Relaxed structures: HfGe

The amount of As in HfGe was varied, by putting it in place of one Ge atom in cells of 36, 16 and 8 atoms. In each cell the atoms and the lattice relaxed.

HfGe (P-3m1), relaxed in r2SCAN+rVV10 (VASP):
{"group": "P-3m1", "cell": {"a": 3.51, "c": 7.528}, "sites": [["Ge", "2d", "1/3", "2/3", 0.9107], ["Hf", "2d", "1/3", "2/3", 0.3429]]}

As substituting for Ge in HfGe (P-3m1), 5.56% As, relaxed in PBE (GPAW):
{"group": "R3m", "cell": {"a": 10.571, "c": 22.95}, "sites": [["As", "3a", 0, 0, 0.8119], ["Ge", "3a", 0, 0, 0.1408], ["Ge", "3a", 0, 0, 0.4755], ["Ge", "9b", 0.11, 0.555, 0.4143], ["Ge", "9b", 0.1107, 0.2213, 0.4143], ["Ge", "9b", 0.111, 0.222, 0.0798], ["Ge", "18c", 0.0014, 0.3337, 0.1416], ["Hf", "3a", 0, 0, 0.3297], ["Hf", "3a", 0, 0, 0.6621], ["Hf", "3a", 0, 0, 0.9956], ["Hf", "9b", 0.1085, 0.5543, 0.5587], ["Hf", "9b", 0.1101, 0.5551, 0.2259], ["Hf", "9b", 0.1103, 0.2207, 0.2261], ["Hf", "18c", 0.0001, 0.335, 0.9962]]}

As substituting for Ge in HfGe (P-3m1), 12.5% As, relaxed in PBE (GPAW):
{"group": "P3m1", "cell": {"a": 7.21, "c": 7.471}, "sites": [["As", "1a", 0, 0, 0.7762], ["Ge", "1c", "2/3", "1/3", 0.1602], ["Ge", "3d", 0.1435, 0.2869, 0.077], ["Ge", "3d", 0.5141, 0.0283, 0.9339], ["Hf", "1a", 0, 0, 0.3686], ["Hf", "1c", "2/3", "1/3", 0.6389], ["Hf", "3d", 0.0447, 0.5223, 0.3352], ["Hf", "3d", 0.193, 0.3859, 0.6725]]}

As substituting for Ge in HfGe (P-3m1), 25% As, relaxed in PBE (GPAW):
8
Lattice="3.5039 0 0 -1.752 3.0345 0 0 0 15.5176" pbc="T T T"
Ge 1.752 1.011 0.728
Hf 0 2.023 2.775
Hf 1.752 1.011 5.131
Ge 0 2.023 7.065
Ge 1.752 1.011 8.474
Hf 0 2.023 10.412
Hf 1.752 1.011 12.798
As 0 2.023 14.688

As substituting for Ge in HfGe (P-3m1), 25% As, relaxed in PBEsol (Quantum ESPRESSO):
8
Lattice="3.4557 0 0 -1.7278 2.9927 0 0 0 15.2948" pbc="T T T"
Ge 1.728 0.998 0.727
Hf 0 1.995 2.72
Hf 1.728 0.998 5.054
Ge 0 1.995 6.959
Ge 1.728 0.998 8.349
Hf 0 1.995 10.259
Hf 1.728 0.998 12.622
As 0 1.995 14.488

As substituting for Ge in HfGe (P-3m1), 25% As, relaxed in r2SCAN+rVV10 (VASP):
8
Lattice="3.4858 0 0 -1.7429 3.0188 0 0 0 15.2771" pbc="T T T"
Ge 1.743 1.006 0.71
Hf 0 2.013 2.709
Hf 1.743 1.006 5.062
Ge 0 2.013 6.969
Ge 1.743 1.006 8.326
Hf 0 2.013 10.238
Hf 1.743 1.006 12.616
As 0 2.013 14.479
